Ni2AgCu2Al5 (C2/m)

The starting structure is that of AlCu (C2/m), with 2/5 of the Cu replaced by Ni and 1/5 of the Cu replaced by Ag in one ordered arrangement.

How was it computed?
r2SCAN: meta-GGA DFT (VASP), gave the structure
SevenNet-0: machine-learned potential, relaxed for itself

Computing times, on virtual CPUs of a shared Intel Xeon server
Method | k-points | One run
r2SCAN (VASP) | 8×8×8 | not given
r2SCAN (GPAW) | 8×8×8 | 12 min on 8 CPUs
SevenNet-0 | n/a | under 1 s on 1 CPU
One run is the wall time to compute the 10-atom cell from scratch, at fixed geometry with those k-points, plus any analysis of its bands, orbitals and charges, which differs between methods.

The properties listed below are for a state with no moment on Ni. The density of states is a broadened average over interpolated bands, and can be 20% or more from the value at the Fermi level itself.

Where are the atoms?
The crystal is monoclinic (C2/m). Its primitive cell in extended XYZ format, in Å:
10
Lattice="0 0 -4.0386 -5.0035 -3.4034 2.0193 -5.1399 3.4087 2.0193" pbc="T T T"
Al -5.072 0.003 0
Al -6.801 1.309 2.019
Al -3.342 -1.304 -2.019
Al -8.62 -0.896 2.019
Al -1.524 0.902 -2.019
Ni -2.694 0.112 0
Ni -7.449 -0.107 0
Cu -6.089 -1.043 2.019
Cu -4.055 1.048 -2.019
Ag 0 0 0

What does the calculation predict?
Method | Formation energy (eV/atom) | Volume per atom (Å³) | Bulk modulus (GPa) | Density of states at E_F (states/eV per atom)
r2SCAN | −0.362 | 13.95 | n/a | 0.27
SevenNet-0 | −0.385 | 14.38 | 103 | n/a

It has no band gap in r2SCAN. The force field EAM disagrees on the volume per atom, giving 15.93 Å³.

What is known of its stability?
At 0 K, SevenNet-0 finds no imaginary vibration in a supercell of 80 atoms.